Relaxed structures: Nb3Sn

In Nb3Sn, every Nb atom was replaced by Zr or Ta. Each began in the structure of Nb3Sn, and the atoms and the lattice relaxed within its symmetry.

Zr3Sn (Pm-3n), relaxed in r2SCAN (VASP):
{"group": "Pm-3n", "cell": {"a": 5.635}, "sites": [["Sn", "2a", 0, 0, 0], ["Zr", "6c", 0, 0.5, 0.25]]}

Zr3Sn (Pm-3n), held on the lattice of Nb3Sn, relaxed in r2SCAN (VASP):
{"group": "Pm-3n", "cell": {"a": 5.302}, "sites": [["Sn", "2a", 0, 0, 0], ["Zr", "6c", 0, 0.5, 0.25]]}

Zr3Sn (Pm-3n), held on the lattice of Nb3Sn, relaxed in PBEsol (Quantum ESPRESSO):
{"group": "Pm-3n", "cell": {"a": 5.256}, "sites": [["Sn", "2a", 0, 0, 0], ["Zr", "6c", 0, 0.5, 0.25]]}
